Monoclinic Co5Cu2 from first principles

Co5Cu2 was built from Co5Ni2 (C2/m) by replacing Ni by Cu.

How was it computed?
PBEsol: plane-wave DFT (VASP), gave the structure
SevenNet-0: machine-learned potential, relaxed for itself
r2SCAN: meta-GGA DFT (VASP), at the PBEsol geometry

Computing times, on virtual CPUs of a shared Intel Xeon server
Method | k-points | One run
PBEsol (VASP) | 12×12×7 | not given
r2SCAN (VASP) | 12×12×7 | not given
SevenNet-0 | n/a | under 1 s on 1 CPU
PBEsol+DMFT (w2dynamics) | 10×10×6 | 8 min on 16 CPUs
One run is the wall time to compute the 7-atom cell from scratch, at fixed geometry with those k-points, plus any analysis of its bands, orbitals and charges, which differs between methods. DMFT's k-points and times are for primitive cells, which can have fewer atoms, and one run covers its bands and all the iterations of its loop.

The density of states is a broadened average over interpolated bands, and can be 20% or more from the value at the Fermi level itself. Bulk Co5Cu2 was computed with parallel spins. At its relaxed geometry under PBEsol, one antiparallel start ends about 200 meV per magnetic atom higher, and no other order was tried.

Where are the atoms?
The crystal is monoclinic (C2/m). Its primitive cell in extended XYZ format, in Å:
7
Lattice="3.8887 -1.7507 0.0042 3.8887 1.7507 0.0042 -0.8017 0 5.4657" pbc="T T T"
Co 0 0 0
Co 0.796 0 2.356
Co 6.18 0 3.118
Co 1.533 0 4.674
Co 5.442 0 0.8
Cu 3.114 0 1.553
Cu 3.862 0 3.921

What does the calculation predict?
Property | PBEsol | SevenNet-0 | r2SCAN
Formation energy (eV/atom) | 0.120 | 0.112 | n/a
Spin moment per atom (μB) | 1.14 | n/a | 1.30
Volume per atom (Å³) | 10.63 | 11.13 | n/a
Bulk modulus (GPa) | n/a | 176 | n/a
Density of states at E_F (states/eV per atom) | 1.08 | n/a | 0.67

It has no band gap in PBEsol, and the states at the Fermi level are mainly Co d. Dynamical mean-field theory (PBEsol+DMFT in w2dynamics; U = 7.3 eV and J = 0.88 eV on Co d) describes the paramagnet at 600 K. Such results depend on U and J. The paramagnet is a metal whose quasiparticles are damped, so its mass enhancement is rough. It has a mass enhancement of 2.6 and unscreened d moments of up to 1.0 μB.

What is known of its stability?
At 0 K, SevenNet-0 finds no imaginary vibration in a supercell of 56 atoms. In PBEsol it is unstable against its elements.